Relaxed structures: BaCu2Si

In BaCu2Si, every Cu atom was replaced by Ni, Zn, Ag or Au. Each began in the structure of BaCu2Si, and the atoms and the lattice relaxed within its symmetry.

BaCu2Si (R3m), unstable to distortion according to a learned potential, relaxed in PBEsol:
{"group": "R3m", "cell": {"a": 4.119, "c": 17.113}, "sites": [["Ba", "3a", 0, 0, 0.9999], ["Cu", "3a", 0, 0, 0.1836], ["Cu", "3a", 0, 0, 0.4965], ["Si", "3a", 0, 0, 0.8083]]}

BaCu2Si (R3m), unstable to distortion according to a learned potential, relaxed in r2SCAN+rVV10:
{"group": "R3m", "cell": {"a": 4.133, "c": 17.289}, "sites": [["Ba", "3a", 0, 0, 0.9997], ["Cu", "3a", 0, 0, 0.1828], ["Cu", "3a", 0, 0, 0.4973], ["Si", "3a", 0, 0, 0.8084]]}

BaCu2Si (R3m), unstable to distortion according to a learned potential, relaxed in HSE06:
{"group": "R3m", "cell": {"a": 4.215, "c": 17.264}, "sites": [["Ba", "3a", 0, 0, 0.0014], ["Cu", "3a", 0, 0, 0.1817], ["Cu", "3a", 0, 0, 0.4959], ["Si", "3a", 0, 0, 0.8092]]}

BaCu2Si (R3m), unstable to distortion according to a learned potential, relaxed in HISS:
{"group": "R3m", "cell": {"a": 4.209, "c": 17.257}, "sites": [["Ba", "3a", 0, 0, 0.0017], ["Cu", "3a", 0, 0, 0.1811], ["Cu", "3a", 0, 0, 0.4957], ["Si", "3a", 0, 0, 0.8096]]}

BaNi2Si (R3m), unstable to distortion according to a learned potential, relaxed in PBEsol:
{"group": "R3m", "cell": {"a": 3.997, "c": 17.028}, "sites": [["Ba", "3a", 0, 0, 0.0025], ["Ni", "3a", 0, 0, 0.1863], ["Ni", "3a", 0, 0, 0.4831], ["Si", "3a", 0, 0, 0.8163]]}

BaNi2Si (R3m), unstable to distortion according to a learned potential, relaxed in r2SCAN+rVV10:
{"group": "R3m", "cell": {"a": 4.004, "c": 17.219}, "sites": [["Ba", "3a", 0, 0, 0.998], ["Ni", "3a", 0, 0, 0.5163], ["Ni", "3a", 0, 0, 0.8141], ["Si", "3a", 0, 0, 0.1834]]}

BaNi2Si (R3m), unstable to distortion according to a learned potential, relaxed in HSE06:
{"group": "R3m", "cell": {"a": 4.025, "c": 17.282}, "sites": [["Ba", "3a", 0, 0, 0.005], ["Ni", "3a", 0, 0, 0.1847], ["Ni", "3a", 0, 0, 0.4789], ["Si", "3a", 0, 0, 0.8196]]}

BaNi2Si (R3m), unstable to distortion according to a learned potential, relaxed in HISS:
{"group": "R3m", "cell": {"a": 4.009, "c": 17.254}, "sites": [["Ba", "3a", 0, 0, 0.9944], ["Ni", "3a", 0, 0, 0.5221], ["Ni", "3a", 0, 0, 0.8157], ["Si", "3a", 0, 0, 0.1796]]}

BaZn2Si (R3m), relaxed in PBEsol:
{"group": "R3m", "cell": {"a": 4.212, "c": 17.88}, "sites": [["Ba", "3a", 0, 0, 0.0003], ["Si", "3a", 0, 0, 0.7921], ["Zn", "3a", 0, 0, 0.2021], ["Zn", "3a", 0, 0, 0.4937]]}

BaZn2Si (R3m), relaxed in r2SCAN+rVV10:
{"group": "R3m", "cell": {"a": 4.227, "c": 18.183}, "sites": [["Ba", "3a", 0, 0, 0.9999], ["Si", "3a", 0, 0, 0.7931], ["Zn", "3a", 0, 0, 0.2026], ["Zn", "3a", 0, 0, 0.4926]]}

BaZn2Si (R3m), relaxed in HSE06:
{"group": "R3m", "cell": {"a": 4.31, "c": 18.363}, "sites": [["Ba", "3a", 0, 0, 0.9982], ["Si", "3a", 0, 0, 0.2057], ["Zn", "3a", 0, 0, 0.5141], ["Zn", "3a", 0, 0, 0.7938]]}

BaZn2Si (R3m), relaxed in HISS:
{"group": "R3m", "cell": {"a": 4.288, "c": 18.417}, "sites": [["Ba", "3a", 0, 0, 0.9982], ["Si", "3a", 0, 0, 0.2051], ["Zn", "3a", 0, 0, 0.5142], ["Zn", "3a", 0, 0, 0.7943]]}

BaAg2Si (R3m), relaxed in PBEsol:
{"group": "R3m", "cell": {"a": 4.499, "c": 17.021}, "sites": [["Ag", "3a", 0, 0, 0.1964], ["Ag", "3a", 0, 0, 0.4859], ["Ba", "3a", 0, 0, 0.0027], ["Si", "3a", 0, 0, 0.8033]]}

BaAg2Si (R3m), relaxed in r2SCAN+rVV10:
{"group": "R3m", "cell": {"a": 4.541, "c": 17.082}, "sites": [["Ag", "3a", 0, 0, 0.1959], ["Ag", "3a", 0, 0, 0.4874], ["Ba", "3a", 0, 0, 0.0025], ["Si", "3a", 0, 0, 0.8025]]}

BaAg2Si (R3m), relaxed in HSE06:
{"group": "R3m", "cell": {"a": 4.627, "c": 17.053}, "sites": [["Ag", "3a", 0, 0, 0.5122], ["Ag", "3a", 0, 0, 0.8067], ["Ba", "3a", 0, 0, 0.9963], ["Si", "3a", 0, 0, 0.1966]]}

BaAg2Si (R3m), relaxed in HISS:
{"group": "R3m", "cell": {"a": 4.626, "c": 17.044}, "sites": [["Ag", "3a", 0, 0, 0.1929], ["Ag", "3a", 0, 0, 0.4879], ["Ba", "3a", 0, 0, 0.0039], ["Si", "3a", 0, 0, 0.8034]]}

BaAu2Si (R3m), unstable to distortion according to a learned potential, relaxed in PBEsol:
{"group": "R3m", "cell": {"a": 4.42, "c": 17.291}, "sites": [["Au", "3a", 0, 0, 0.526], ["Au", "3a", 0, 0, 0.7963], ["Ba", "3a", 0, 0, 0.9974], ["Si", "3a", 0, 0, 0.1921]]}

BaAu2Si (R3m), unstable to distortion according to a learned potential, relaxed in r2SCAN+rVV10:
{"group": "R3m", "cell": {"a": 4.446, "c": 17.338}, "sites": [["Au", "3a", 0, 0, 0.5237], ["Au", "3a", 0, 0, 0.7962], ["Ba", "3a", 0, 0, 0.9978], ["Si", "3a", 0, 0, 0.1941]]}

BaAu2Si (R3m), unstable to distortion according to a learned potential, relaxed in HSE06:
{"group": "R3m", "cell": {"a": 4.505, "c": 17.344}, "sites": [["Au", "3a", 0, 0, 0.5217], ["Au", "3a", 0, 0, 0.7994], ["Ba", "3a", 0, 0, 0.997], ["Si", "3a", 0, 0, 0.1937]]}

BaAu2Si (R3m), unstable to distortion according to a learned potential, relaxed in HISS:
{"group": "R3m", "cell": {"a": 4.493, "c": 17.339}, "sites": [["Au", "3a", 0, 0, 0.5203], ["Au", "3a", 0, 0, 0.8001], ["Ba", "3a", 0, 0, 0.997], ["Si", "3a", 0, 0, 0.1944]]}

BaAg2Si (R3m), held on the lattice of BaCu2Si, relaxed in r2SCAN:
{"group": "R3m", "cell": {"a": 4.15, "c": 17.404}, "sites": [["Ag", "3a", 0, 0, 0.5221], ["Ag", "3a", 0, 0, 0.7911], ["Ba", "3a", 0, 0, 0.9983], ["Si", "3a", 0, 0, 0.2002]]}

BaAg2Si (R3m), held on the lattice of BaCu2Si, relaxed in PBEsol:
{"group": "R3m", "cell": {"a": 4.119, "c": 17.115}, "sites": [["Ag", "3a", 0, 0, 0.5225], ["Ag", "3a", 0, 0, 0.79], ["Ba", "3a", 0, 0, 0.9985], ["Si", "3a", 0, 0, 0.2008]]}

BaAg2Si (R3m), held on the lattice of BaCu2Si, relaxed in r2SCAN+rVV10:
{"group": "R3m", "cell": {"a": 4.133, "c": 17.29}, "sites": [["Ag", "3a", 0, 0, 0.2097], ["Ag", "3a", 0, 0, 0.4782], ["Ba", "3a", 0, 0, 0.0014], ["Si", "3a", 0, 0, 0.799]]}

BaAg2Si (R3m), held on the lattice of BaCu2Si, relaxed in HSE06:
{"group": "R3m", "cell": {"a": 4.214, "c": 17.265}, "sites": [["Ag", "3a", 0, 0, 0.5215], ["Ag", "3a", 0, 0, 0.7932], ["Ba", "3a", 0, 0, 0.9975], ["Si", "3a", 0, 0, 0.1996]]}

BaAg2Si (R3m), held on the lattice of BaCu2Si, relaxed in HISS:
{"group": "R3m", "cell": {"a": 4.209, "c": 17.256}, "sites": [["Ag", "3a", 0, 0, 0.5215], ["Ag", "3a", 0, 0, 0.7938], ["Ba", "3a", 0, 0, 0.9972], ["Si", "3a", 0, 0, 0.1992]]}
